Relaxed structures: UNi2Al3

In UNi2Al3, one U atom in 6 was replaced by Sc, Zr or La. All runs used one cell of 36 atoms, in which the atoms and the lattice relaxed.

Sc substituting for U in UNi2Al3 (Cmmm), 1 in 6, spin-polarized, relaxed in PBEsol:
{"group": "Immm", "cell": {"a": 7.958, "b": 8.874, "c": 15.373}, "sites": [["Al", "4f", 0.2482, 0, 0.5], ["Al", "8k", 0.25, 0.25, 0.25], ["Al", "8m", 0.2458, 0, 0.167], ["Al", "16o", 0.2464, 0.2508, 0.0835], ["Ni", "4g", 0, 0.3354, 0], ["Ni", "4h", 0, 0.172, 0.5], ["Ni", "8l", 0, 0.1687, 0.1679], ["Ni", "8l", 0, 0.3364, 0.3367], ["Sc", "2a", 0, 0, 0], ["U", "2b", 0, 0.5, 0.5], ["U", "4i", 0, 0, 0.3335], ["U", "4j", 0, 0.5, 0.1673]]}

Zr substituting for U in UNi2Al3 (Cmmm), 1 in 6, spin-polarized, relaxed in PBEsol:
{"group": "Immm", "cell": {"a": 7.951, "b": 8.866, "c": 15.356}, "sites": [["Al", "4f", 0.2488, 0, 0.5], ["Al", "8k", 0.25, 0.25, 0.25], ["Al", "8m", 0.246, 0, 0.1664], ["Al", "16o", 0.2467, 0.2499, 0.0833], ["Ni", "4g", 0, 0.3346, 0], ["Ni", "4h", 0, 0.1709, 0.5], ["Ni", "8l", 0, 0.1682, 0.1675], ["Ni", "8l", 0, 0.336, 0.3363], ["U", "2b", 0, 0.5, 0.5], ["U", "4i", 0, 0, 0.3337], ["U", "4j", 0, 0.5, 0.1676], ["Zr", "2a", 0, 0, 0]]}

La substituting for U in UNi2Al3 (Cmmm), 1 in 6, spin-polarized, relaxed in PBEsol:
{"group": "Immm", "cell": {"a": 8.003, "b": 8.931, "c": 15.476}, "sites": [["Al", "4f", 0.2424, 0, 0.5], ["Al", "8k", 0.25, 0.25, 0.25], ["Al", "8m", 0.2487, 0, 0.1685], ["Al", "16o", 0.2482, 0.2531, 0.0843], ["La", "2a", 0, 0, 0], ["Ni", "4g", 0, 0.347, 0], ["Ni", "4h", 0, 0.174, 0.5], ["Ni", "8l", 0, 0.1733, 0.1724], ["Ni", "8l", 0, 0.3348, 0.3349], ["U", "2b", 0, 0.5, 0.5], ["U", "4i", 0, 0, 0.3326], ["U", "4j", 0, 0.5, 0.1664]]}
